Relaxed structures: NaLuTe2

The Na and Lu atoms of NaLuTe2 were arranged in different patterns on the sites that they share. All patterns used one cell of 16 atoms with 8 of these sites, and the atoms and the lattice relaxed.

NaLuTe2 (P63/mmc), relaxed in r2SCAN:
{"group": "P6_3/mmc", "cell": {"a": 4.328, "c": 15.417}, "sites": [["Lu", "2a", 0, 0, 0], ["Na", "2d", "1/3", "2/3", 0.75], ["Te", "4f", "1/3", "2/3", 0.1116]]}

NaLuTe2 (P3m1), P3m1 order with 38% unlike pairs, relaxed in PBEsol:
{"group": "P3m1", "cell": {"a": 4.177, "c": 31.428}, "sites": [["Lu", "1a", 0, 0, 0.2557], ["Lu", "1a", 0, 0, 0.503], ["Lu", "1b", "1/3", "2/3", 0.6214], ["Lu", "1c", "2/3", "1/3", 0.87], ["Na", "1a", 0, 0, 0.7476], ["Na", "1a", 0, 0, 0.998], ["Na", "1b", "1/3", "2/3", 0.1281], ["Na", "1c", "2/3", "1/3", 0.3757], ["Te", "1b", "1/3", "2/3", 0.3127], ["Te", "1b", "1/3", "2/3", 0.4485], ["Te", "1b", "1/3", "2/3", 0.8105], ["Te", "1b", "1/3", "2/3", 0.9272], ["Te", "1c", "2/3", "1/3", 0.0629], ["Te", "1c", "2/3", "1/3", 0.2012], ["Te", "1c", "2/3", "1/3", 0.5604], ["Te", "1c", "2/3", "1/3", 0.6772]]}

NaLuTe2 (P-6m2), unstable to distortion according to a learned potential, relaxed in PBEsol:
{"group": "P-6m2", "cell": {"a": 4.123, "c": 31.877}, "sites": [["Lu", "2h", "1/3", "2/3", 0.2604], ["Lu", "2i", "2/3", "1/3", 0.3779], ["Na", "1a", 0, 0, 0], ["Na", "1b", 0, 0, 0.5], ["Na", "2i", "2/3", "1/3", 0.1316], ["Te", "2g", 0, 0, 0.2052], ["Te", "2g", 0, 0, 0.3212], ["Te", "2h", "1/3", "2/3", 0.0693], ["Te", "2h", "1/3", "2/3", 0.4329]]}

NaLuTe2 (P3m1), P3m1 order with 25% unlike pairs, unstable to distortion according to a learned potential, relaxed in r2SCAN:
{"group": "P3m1", "cell": {"a": 4.173, "c": 32.194}, "sites": [["Lu", "1a", 0, 0, 0.7456], ["Lu", "1b", "1/3", "2/3", 0.6286], ["Lu", "1c", "2/3", "1/3", 0.3833], ["Lu", "1c", "2/3", "1/3", 0.8646], ["Na", "1a", 0, 0, 0.2565], ["Na", "1a", 0, 0, 0.5036], ["Na", "1a", 0, 0, 0.9945], ["Na", "1b", "1/3", "2/3", 0.1231], ["Te", "1b", "1/3", "2/3", 0.3269], ["Te", "1b", "1/3", "2/3", 0.4423], ["Te", "1b", "1/3", "2/3", 0.8019], ["Te", "1b", "1/3", "2/3", 0.9188], ["Te", "1c", "2/3", "1/3", 0.0541], ["Te", "1c", "2/3", "1/3", 0.1925], ["Te", "1c", "2/3", "1/3", 0.5736], ["Te", "1c", "2/3", "1/3", 0.69]]}

NaLuTe2 (P3m1), P3m1 order with 25% unlike pairs, unstable to distortion according to a learned potential, relaxed in PBEsol:
{"group": "P3m1", "cell": {"a": 4.099, "c": 32.112}, "sites": [["Lu", "1a", 0, 0, 0.7458], ["Lu", "1b", "1/3", "2/3", 0.6297], ["Lu", "1c", "2/3", "1/3", 0.3839], ["Lu", "1c", "2/3", "1/3", 0.8633], ["Na", "1a", 0, 0, 0.2576], ["Na", "1a", 0, 0, 0.505], ["Na", "1a", 0, 0, 0.9917], ["Na", "1b", "1/3", "2/3", 0.1228], ["Te", "1b", "1/3", "2/3", 0.3273], ["Te", "1b", "1/3", "2/3", 0.4424], ["Te", "1b", "1/3", "2/3", 0.8021], ["Te", "1b", "1/3", "2/3", 0.9182], ["Te", "1c", "2/3", "1/3", 0.0536], ["Te", "1c", "2/3", "1/3", 0.1923], ["Te", "1c", "2/3", "1/3", 0.5742], ["Te", "1c", "2/3", "1/3", 0.6899]]}
